Relaxed structures: SnSiO4

Films of SnSiO4 with (010) faces were cut to different thicknesses. Each has the bulk's composition, and bare surfaces. Indices refer to the conventional cell of the ordered crystal (Cmmm). On the tetragonal axes of the simpler crystal in which Si and Sn aren't told apart, (010) is of the type {110}. The in-plane lattice was held at the bulk's, and all atoms relaxed.

The (010) surface of SnSiO4 (Cmmm), 16.3 Å film, relaxed in PBE:
30
Lattice="6.3257 0 0 0 2.9759 0 0 0 28.3082" pbc="T T F"
O 3.163 1.488 6.446
O 1.314 0 7.406
Si 3.163 0 7.386
O 5.012 0 7.406
Sn 0 1.488 7.783
O 3.163 1.488 8.761
O 0 1.488 9.788
Sn 3.163 1.488 10.836
O 1.757 0 10.919
O 4.569 0 10.919
Si 0 0 10.971
O 0 1.488 12.068
O 3.163 1.488 12.993
O 1.38 0 14.154
Si 3.163 0 14.154
O 4.946 0 14.154
Sn 0 1.488 14.154
O 3.163 1.488 15.315
O 0 1.488 16.24
Si 0 0 17.337
O 1.757 0 17.389
O 4.569 0 17.389
Sn 3.163 1.488 17.472
O 0 1.488 18.52
O 3.163 1.488 19.547
Sn 0 1.488 20.525
O 1.314 0 20.902
Si 3.163 0 20.922
O 5.012 0 20.902
O 3.163 1.488 21.862
